Relaxed structures: BiAs3Se6

In BiAs3Se6, one Se atom in 24 (site 2 of 6) was replaced by P, Br or Sb. All runs used one cell of 40 atoms, in which the atoms and the lattice relaxed.

BiAs3Se6 (P21/m), relaxed in r2SCAN:
{"group": "P2_1/m", "cell": {"a": 11.76, "b": 3.855, "c": 12.476, "beta": 107.17}, "sites": [["As", "2e", 0.0913, 0.25, 0.8471], ["As", "2e", 0.3667, 0.75, 0.9471], ["As", "2e", 0.4037, 0.25, 0.3702], ["Bi", "2e", 0.1667, 0.75, 0.4888], ["Se", "2e", 0.0125, 0.25, 0.3684], ["Se", "2e", 0.1393, 0.75, 0.984], ["Se", "2e", 0.2535, 0.75, 0.298], ["Se", "2e", 0.2677, 0.25, 0.7873], ["Se", "2e", 0.3915, 0.25, 0.5576], ["Se", "2e", 0.4366, 0.25, 0.0991]]}

P substituting for Se (site 2 of 6) in BiAs3Se6 (P21/m), 1 in 24, relaxed in r2SCAN:
40
Lattice="0 -7.639 0 11.6917 0 0.0863 -3.7766 3.8195 12.0519" pbc="T T T"
Se 10.025 -6.683 0.3
Se 10.025 -2.866 0.3
As 7.228 -6.679 0.655
As 7.228 -2.87 0.655
Se 4.748 -6.686 1.231
Se 4.748 -2.862 1.231
As 10.077 -4.774 1.949
As 10.067 -0.955 1.967
Se 7.74 -4.774 2.561
Se 7.732 -0.955 2.557
Se 1.759 -0.955 3.544
P 1.804 -4.774 3.587
As 3.197 -2.97 4.393
Se -1.363 -2.87 4.42
Se -1.363 0.96 4.42
As 3.197 1.06 4.393
Se 5.476 -4.774 5.42
Se 5.634 -0.955 5.447
Bi 0.205 -4.774 5.747
Bi 0.056 -0.955 5.813
Bi 7.799 -2.884 6.394
Bi 7.799 0.975 6.394
Se 2.449 -2.851 6.675
Se 2.449 0.941 6.675
As 4.565 -4.774 7.622
As 4.607 -0.955 7.582
Se 9.222 -0.955 7.783
Se 9.23 -4.774 7.867
Se 6.018 -2.884 8.606
Se 6.018 0.974 8.606
Se 0.194 -2.859 9.562
Se 0.194 0.949 9.562
As -2.132 -2.877 10.211
As -2.132 0.968 10.211
Se 3.214 -0.955 10.877
Se 3.213 2.865 10.885
As 0.714 -0.955 11.445
As 0.733 2.865 11.469
Se -2.027 -0.955 11.881
Se -2.043 2.865 11.871

P substituting for Se (site 2 of 6) in BiAs3Se6 (P21/m), 1 in 24, relaxed in PBEsol:
40
Lattice="0 -7.5992 0 11.5835 0 -0.0631 -3.8889 3.7996 11.1326" pbc="T T T"
Se 9.934 -6.644 0.157
Se 9.934 -2.855 0.157
As 7.245 -6.643 0.545
As 7.245 -2.856 0.545
Se 4.696 -6.649 1.161
Se 4.696 -2.85 1.161
As 10.093 -4.75 1.84
As 10.07 -0.95 1.865
Se 7.722 -4.75 2.48
Se 7.7 -0.95 2.47
P 1.597 -4.75 3.255
Se 1.565 -0.95 3.255
As 3.065 -2.943 3.917
As 3.065 1.043 3.917
Se -1.293 -2.844 4.134
Se -1.293 0.944 4.134
Se 5.241 -4.75 4.736
Se 5.325 -0.95 4.763
Bi 7.53 -2.86 5.435
Bi 7.53 0.96 5.435
Bi 0.203 -4.75 5.587
Bi 0.03 -0.95 5.723
Se 2.445 -2.834 6.286
Se 2.445 0.934 6.286
Se 8.961 -4.75 6.997
As 4.483 -0.95 7.039
Se 8.927 -0.95 6.982
As 4.45 -4.75 7.051
Se 6.011 -2.867 7.846
Se 6.011 0.967 7.846
Se 0.023 -2.844 8.585
Se 0.023 0.944 8.585
As -2.33 -2.863 9.246
As -2.33 0.963 9.246
Se 3.069 -0.95 9.888
Se 3.076 2.85 9.9
As 0.497 -0.95 10.497
As 0.517 2.85 10.532
Se -2.148 2.85 10.947
Se -2.142 -0.95 10.959

Br substituting for Se (site 2 of 6) in BiAs3Se6 (P21/m), 1 in 24, relaxed in r2SCAN:
40
Lattice="0 -7.8204 0 11.9407 0 0.0661 -3.8821 3.9102 11.5708" pbc="T T T"
Se 10.116 -6.849 0.215
Se 10.116 -2.926 0.215
As 7.339 -6.844 0.664
As 7.339 -2.931 0.664
Se 4.823 -6.853 1.209
Se 4.823 -2.922 1.209
As 10.241 -4.888 1.796
As 10.24 -0.978 1.798
Se 7.976 -4.888 2.597
Se 7.974 -0.978 2.619
Br 1.699 -4.888 3.422
Se 1.854 -0.978 3.561
Se -1.146 -2.918 4.312
Se -1.146 0.963 4.312
As 3.451 -2.783 4.405
As 3.451 0.828 4.405
Se 5.501 -4.888 5.033
Se 5.237 -0.978 5.029
Bi 8.169 -2.923 5.674
Bi 8.169 0.968 5.674
Bi 0.027 -4.888 5.878
Bi 0.156 -0.978 5.879
Se 2.506 -2.963 6.581
Se 2.506 1.008 6.581
As 4.736 -4.888 7.27
Se 9.241 -4.888 7.269
Se 9.273 -0.978 7.281
As 4.733 -0.978 7.446
Se 6.25 -2.875 8.01
Se 6.25 0.92 8.01
Se 0.085 -2.925 9.091
Se 0.085 0.97 9.091
As -2.199 -2.941 9.843
As -2.199 0.986 9.843
Se 3.193 -0.978 10.487
Se 3.193 2.933 10.486
As 0.664 -0.978 11.006
As 0.687 2.933 11.039
Se -2.122 -0.978 11.404
Se -2.119 2.933 11.427

Br substituting for Se (site 2 of 6) in BiAs3Se6 (P21/m), 1 in 24, relaxed in PBEsol:
40
Lattice="0 -7.7555 0 11.6291 0 -0.0439 -3.8844 3.8778 11.0455" pbc="T T T"
Se 9.933 -6.799 0.196
Se 9.933 -2.895 0.196
As 7.256 -6.793 0.561
As 7.256 -2.901 0.561
Se 4.662 -6.79 1.109
Se 4.662 -2.905 1.109
As 10.071 -4.847 1.848
As 10.068 -0.969 1.839
Se 7.73 -4.847 2.51
Se 7.721 -0.969 2.523
Br 1.635 -4.847 3.201
Se 1.727 -0.969 3.269
As 3.346 -2.785 4.028
As 3.346 0.846 4.028
Se -1.194 -2.919 4.124
Se -1.194 0.98 4.124
Se 5.289 -4.847 4.691
Se 5.108 -0.969 4.669
Bi 7.741 -2.903 5.262
Bi 7.741 0.964 5.262
Bi 0.129 -0.969 5.699
Bi -0.044 -4.847 5.837
Se 2.45 -2.934 6.291
Se 2.45 0.995 6.291
Se 8.89 -4.847 6.899
Se 8.969 -0.969 6.881
As 4.492 -4.847 6.992
As 4.445 -0.969 7.11
Se 6.026 -2.866 7.684
Se 6.026 0.927 7.684
Se -0.005 -2.912 8.471
Se -0.005 0.974 8.471
As -2.334 -2.899 9.19
As -2.334 0.96 9.19
Se 3.116 -0.969 9.874
Se 3.091 2.908 9.868
As 0.519 -0.969 10.445
As 0.514 2.908 10.412
Se -2.159 -0.969 10.818
Se -2.18 2.908 10.816

Sb substituting for Se (site 2 of 6) in BiAs3Se6 (P21/m), 1 in 24, relaxed in r2SCAN:
40
Lattice="0 -7.7015 0 11.7091 0 0.1345 -3.736 3.8508 12.0926" pbc="T T T"
Se 10.059 -6.739 0.385
Se 10.059 -2.888 0.385
As 7.229 -6.741 0.704
As 7.229 -2.886 0.704
Se 4.743 -6.754 1.209
Se 4.743 -2.873 1.209
As 10.027 -4.813 2.014
As 10.05 -0.963 2.032
Se 7.701 -4.813 2.618
Se 7.723 -0.963 2.618
Sb 1.674 -4.813 3.369
Se 1.798 -0.963 3.615
As 3.246 -2.839 4.413
As 3.246 0.914 4.413
Se -1.305 -2.894 4.514
Se -1.305 0.969 4.514
Se 5.597 -4.813 5.487
Se 5.691 -0.963 5.522
Bi 0.199 -4.813 5.954
Bi -0.017 -0.963 5.977
Bi 7.827 -2.908 6.435
Bi 7.827 0.982 6.435
Se 2.492 -2.885 6.684
Se 2.492 0.96 6.684
As 4.607 -4.813 7.651
As 4.67 -0.963 7.672
Se 9.205 -4.813 7.946
Se 9.246 -0.963 7.878
Se 6.059 -2.897 8.664
Se 6.059 0.971 8.664
Se 0.272 -2.868 9.572
Se 0.272 0.943 9.572
As -2.051 -2.905 10.207
As -2.051 0.98 10.207
Se 3.279 -0.963 10.963
Se 3.289 2.888 10.98
As 0.783 -0.963 11.447
As 0.797 2.888 11.509
Se -2.001 -0.963 11.851
Se -1.996 2.888 11.87

Sb substituting for Se (site 2 of 6) in BiAs3Se6 (P21/m), 1 in 24, relaxed in PBEsol:
40
Lattice="0 -7.6833 0 11.6898 0 -0.0829 -3.9425 3.8417 11.0577" pbc="T T T"
Se 10.097 -6.727 0.219
Se 10.097 -2.877 0.219
As 7.374 -6.713 0.525
As 7.374 -2.892 0.525
Se 4.813 -6.727 1.09
Se 4.813 -2.877 1.09
As 10.115 -4.802 1.895
As 10.138 -0.96 1.894
Se 7.705 -4.802 2.445
Se 7.761 -0.96 2.459
Sb 1.41 -4.802 3.008
Se 1.579 -0.96 3.19
As 3.127 -2.846 3.809
As 3.127 0.926 3.809
Se -1.301 -2.914 4.19
Se -1.301 0.993 4.19
Se 5.289 -4.802 4.656
Se 5.396 -0.96 4.7
Bi 7.515 -2.868 5.371
Bi 7.515 0.947 5.371
Bi 0.011 -0.96 5.711
Bi -0.091 -4.802 5.926
Se 2.446 -2.91 6.144
Se 2.446 0.989 6.144
As 4.44 -4.802 6.944
Se 8.985 -0.96 6.9
Se 8.893 -4.802 7.029
As 4.464 -0.96 6.968
Se 5.995 -2.891 7.766
Se 5.995 0.971 7.766
Se 0.033 -2.868 8.455
Se 0.033 0.947 8.455
As -2.298 -2.914 9.187
As -2.298 0.993 9.187
Se 3.139 -0.96 9.818
Se 3.137 2.881 9.805
As 0.563 -0.96 10.441
As 0.6 2.881 10.383
Se -2.102 2.881 10.856
Se -2.088 -0.96 10.961
